Relaxed structures: TiSnNbS6

A uniaxial stress strained TiSnNbS6 along [11-20]. Positive strain is tensile. The atoms and the rest of the lattice relaxed, so that the only stress is the imposed one.

TiSnNbS6 (P3m1), -2% uniaxial strain along [11-20], relaxed in PBE+D3(BJ) (VASP):
{"group": "Cm", "cell": {"a": 6.018, "b": 3.39, "c": 17.123, "beta": 90.47}, "sites": [["Nb", "2a", 0.0004, 0, 0.6621], ["S", "2a", 0.1663, 0.5, 0.2553], ["S", "2a", 0.1665, 0.5, 0.9096], ["S", "2a", 0.1675, 0.5, 0.5743], ["S", "2a", 0.3331, 0, 0.0918], ["S", "2a", 0.3331, 0, 0.75], ["S", "2a", 0.3338, 0, 0.419], ["Sn", "2a", 0.4998, 0.5, 0.0009], ["Ti", "2a", 0.4995, 0.5, 0.337]]}

TiSnNbS6 (P3m1), -1% uniaxial strain along [11-20], relaxed in PBE+D3(BJ) (VASP):
{"group": "Cm", "cell": {"a": 6.004, "b": 3.424, "c": 17.09, "beta": 90.23}, "sites": [["Nb", "2a", 0.0002, 0, 0.6622], ["S", "2a", 0.1665, 0.5, 0.2555], ["S", "2a", 0.1666, 0.5, 0.9097], ["S", "2a", 0.167, 0.5, 0.5746], ["S", "2a", 0.3332, 0, 0.7499], ["S", "2a", 0.3332, 0, 0.0917], ["S", "2a", 0.3335, 0, 0.4187], ["Sn", "2a", 0.4999, 0.5, 0.0009], ["Ti", "2a", 0.4999, 0.5, 0.3369]]}

TiSnNbS6 (P3m1), +1% uniaxial strain along [11-20], relaxed in PBE+D3(BJ) (VASP):
{"group": "Cm", "cell": {"a": 5.977, "b": 3.493, "c": 17.024, "beta": 90.23}, "sites": [["Nb", "2a", 0.0001, 0, 0.6623], ["S", "2a", 0.1665, 0.5, 0.7497], ["S", "2a", 0.1665, 0.5, 0.4183], ["S", "2a", 0.1666, 0.5, 0.0915], ["S", "2a", 0.3328, 0, 0.2557], ["S", "2a", 0.3332, 0, 0.9098], ["S", "2a", 0.3336, 0, 0.5751], ["Sn", "2a", 0.4999, 0.5, 0.0008], ["Ti", "2a", 0.0007, 0, 0.3368]]}

TiSnNbS6 (P3m1), +2% uniaxial strain along [11-20], relaxed in PBE+D3(BJ) (VASP):
{"group": "Cm", "cell": {"a": 5.964, "b": 3.528, "c": 16.988, "beta": 90.45}, "sites": [["Nb", "2a", 0.0002, 0, 0.6624], ["S", "2a", 0.1663, 0.5, 0.7496], ["S", "2a", 0.1667, 0.5, 0.0914], ["S", "2a", 0.1673, 0.5, 0.4181], ["S", "2a", 0.333, 0, 0.9099], ["S", "2a", 0.3331, 0, 0.2558], ["S", "2a", 0.3339, 0, 0.5753], ["Sn", "2a", 0.4999, 0.5, 0.0008], ["Ti", "2a", 0.4996, 0.5, 0.3368]]}

TiSnNbS6 (P3m1), +2% uniaxial strain along [11-20], other dimensions held, relaxed in PBE+D3(BJ) (VASP):
{"group": "Cm", "cell": {"a": 5.991, "b": 3.528, "c": 17.058, "beta": 90.0}, "sites": [["Nb", "2a", 0.4999, 0.5, 0.3377], ["S", "2a", 0.1646, 0.5, 0.251], ["S", "2a", 0.1649, 0.5, 0.9091], ["S", "2a", 0.1665, 0.5, 0.5822], ["S", "2a", 0.3338, 0, 0.0897], ["S", "2a", 0.3351, 0, 0.4243], ["S", "2a", 0.3352, 0, 0.7436], ["Sn", "2a", 0.4994, 0.5, 0.9992], ["Ti", "2a", 0.0005, 0, 0.6631]]}
